Relaxed structures: Ni

Biaxial strain was applied to pure Ni in the (110) plane. Positive strain is tensile. The atoms and the rest of the lattice relaxed, so that the only stress is the imposed one.

Ni (Fm-3m), +0.5% biaxial strain in the (110) plane, spin-polarized, relaxed in PBEsol (VASP):
{"group": "Immm", "cell": {"a": 2.439, "b": 2.46, "c": 3.479}, "sites": [["Ni", "2a", 0, 0, 0]]}

Ni (Fm-3m), +0.5% biaxial strain in the (110) plane, spin-polarized, relaxed in LDA (GPAW):
{"group": "Immm", "cell": {"a": 2.411, "b": 2.432, "c": 3.44}, "sites": [["Ni", "2a", 0, 0, 0]]}

Ni (Fm-3m), +0.5% biaxial strain in the (110) plane, spin-polarized, relaxed in OFR2 (VASP):
{"group": "Immm", "cell": {"a": 2.44, "b": 2.461, "c": 3.481}, "sites": [["Ni", "2a", 0, 0, 0]]}

Ni (Fm-3m), +1% biaxial strain in the (110) plane, spin-polarized, relaxed in PBEsol (VASP):
{"group": "Immm", "cell": {"a": 2.431, "b": 2.472, "c": 3.496}, "sites": [["Ni", "2a", 0, 0, 0]]}

Ni (Fm-3m), +1% biaxial strain in the (110) plane, spin-polarized, relaxed in LDA (GPAW):
{"group": "Immm", "cell": {"a": 2.403, "b": 2.444, "c": 3.457}, "sites": [["Ni", "2a", 0, 0, 0]]}

Ni (Fm-3m), +1% biaxial strain in the (110) plane, spin-polarized, relaxed in OFR2 (VASP):
{"group": "Immm", "cell": {"a": 2.432, "b": 2.474, "c": 3.498}, "sites": [["Ni", "2a", 0, 0, 0]]}

Ni (Fm-3m), +1.5% biaxial strain in the (110) plane, spin-polarized, relaxed in PBEsol (VASP):
{"group": "Immm", "cell": {"a": 2.423, "b": 2.484, "c": 3.513}, "sites": [["Ni", "2a", 0, 0, 0]]}

Ni (Fm-3m), +1.5% biaxial strain in the (110) plane, spin-polarized, relaxed in LDA (GPAW):
{"group": "Immm", "cell": {"a": 2.395, "b": 2.457, "c": 3.474}, "sites": [["Ni", "2a", 0, 0, 0]]}

Ni (Fm-3m), +1.5% biaxial strain in the (110) plane, spin-polarized, relaxed in OFR2 (VASP):
{"group": "Immm", "cell": {"a": 2.425, "b": 2.486, "c": 3.515}, "sites": [["Ni", "2a", 0, 0, 0]]}

Ni (Fm-3m), +1.5% biaxial strain in the (110) plane, other dimensions held, spin-polarized, relaxed in PBEsol (VASP):
{"group": "Immm", "cell": {"a": 2.448, "b": 2.484, "c": 3.513}, "sites": [["Ni", "2a", 0, 0, 0]]}

Ni (Fm-3m), +1.5% biaxial strain in the (110) plane, other dimensions held, spin-polarized, relaxed in LDA (GPAW):
{"group": "Immm", "cell": {"a": 2.42, "b": 2.457, "c": 3.474}, "sites": [["Ni", "2a", 0, 0, 0]]}

Ni (Fm-3m), +1.5% biaxial strain in the (110) plane, other dimensions held, spin-polarized, relaxed in OFR2 (VASP):
{"group": "Immm", "cell": {"a": 2.449, "b": 2.486, "c": 3.515}, "sites": [["Ni", "2a", 0, 0, 0]]}
